Crystal record: Zr5SSe8Te (P3m1)

This crystal was derived from Pt5SSe8Te (P3m1; itself made from PtSe2 by substitution) by replacing Pt by Zr.

Structure relaxed by r2SCAN+D3(BJ) in the program VASP. Relaxed separately: rev-vdW-DF2 (VASP).

Computing times, on virtual CPUs of a shared Intel Xeon server
Method | k-points | One run
r2SCAN+D3(BJ) (VASP) | 10×10×1 | not given
r2SCAN+D3(BJ) (GPAW) | 10×10×1 | 4.5 min on 8 CPUs
rev-vdW-DF2 (VASP) | 10×10×1 | not given
One run is the wall time to compute the 15-atom cell from scratch, at fixed geometry with those k-points, plus any analysis of its bands, orbitals and charges, which differs between methods.

The cell's proportions changed by 26% as it relaxed. The formation energy's elemental references include the S8 molecule. The density of states is a broadened average over interpolated bands, and can be 20% or more from the value at the Fermi level itself.

The crystal is trigonal (P3m1). Its primitive cell in extended XYZ format, in Å:
15
Lattice="1.8951 -3.2824 0 1.8951 3.2824 0 0 0 31.0265" pbc="T T T"
S 1.895 -1.094 13.821
Se 1.895 1.094 4.704
Se 1.895 -1.094 1.669
Se 1.895 1.094 10.874
Se 1.895 -1.094 7.835
Se 1.895 1.094 16.831
Se 1.895 -1.094 19.964
Se 1.895 1.094 29.564
Se 1.895 -1.094 26.538
Te 1.895 1.094 23.124
Zr 0 0 0.106
Zr 0 0 6.271
Zr 0 0 12.465
Zr 0 0 18.395
Zr 0 0 25.024

Property | Method and value
Formation energy (eV/atom) | r2SCAN+D3(BJ) gives −1.552, rev-vdW-DF2 gives −1.353
Volume per atom (Å³) | r2SCAN+D3(BJ) gives 25.73, rev-vdW-DF2 gives 25.29
Density of states within 0.4 eV of E_F (states/eV per atom) | r2SCAN+D3(BJ) gives 0.18, rev-vdW-DF2 gives 0.20

It has no band gap in r2SCAN+D3(BJ), and the states at the Fermi level are mainly Zr d. The tight-binding model GFN1-xTB has no result, as it failed a test of convergence.